Crystal record: BaCo8P4 (I4/m)

The starting structure is that of BaCu8P4 (I4/m), with Cu replaced by Co.

VASP relaxed the atoms and the lattice in PBE, with PBE PAW potentials (P, Co, Ba_sv_GW), a 520 eV cutoff, Gaussian smearing of 0.1 eV and 8×8×8 k-points along the computed cell's own vectors. The spins are collinear and spin–orbit coupling is left out, so no moment has an orbital part. An atom's moment is the part within a sphere round it, so the atoms' moments needn't add up to the cell's.

Computing times, on virtual CPUs of a shared server
Method | k-points | Work | Runs | Total CPU time
PBE (VASP) | 8×8×8 | 1 cell of 13 atoms, relaxed | 5 | 7.2 h
A total includes any relaxation, mostly from another method's geometry, and further runs for band edges, spin states, other properties or references, whose cells and meshes can differ.

The PBE formation energy is against the pure elements, each relaxed by the same method, and has no fitted corrections. In a test on known compounds, such values lay typically 0.05 eV per atom from measured enthalpies, and over 0.18 in one case of ten. It doesn't show whether the crystal is stable against other compounds.

The crystal is tetragonal (I4/m). Its 13-atom cell in extended XYZ format, in Å:
13
Lattice="0 0 -3.6083 4.8966 -4.8966 -1.8042 -4.8966 -4.8966 1.8042" pbc="T T T"
P -2.239 -5.663 0
P 2.239 -4.13 -3.608
P -0.766 -2.657 -1.804
P 0.766 -7.136 -1.804
Co 1.538 -2.597 -1.804
Co -2.3 -3.359 0
Co 1.239 -5.001 -1.804
Co -1.239 -4.792 -1.804
Co -0.105 -6.136 0
Co 2.3 -6.435 -3.608
Co 0.105 -3.657 -3.608
Co -1.538 -7.196 -1.804
Ba 0 0 0

Spin moments in μB, in the same order of atoms:
PBE: 0.00 0.00 0.00 0.00 0.00 0.00 0.00 0.00 0.00 0.00 0.00 0.00 0.00

Property | Method and value
Net spin moment of the 13-atom cell | PBE gives 0.00 μB
Formation energy | PBE gives −0.568 eV/atom
Volume | PBE gives 13.31 Å³ per atom

In PBE the state given has no atom with a moment of 0.1 μB or more, and no gap or one of under 0.1 eV. Its spins started with sizes of 2.5 μB on Co. The crystal was first relaxed from a start with parallel spins, and two other patterns of signs were then tried at that geometry. Both ended with much the same moments as the first. An order that wasn't tried may lie lower. The relaxation kept the symmetry of the atoms and their starting spins. Any distortions of under 0.02 Å were then averaged out.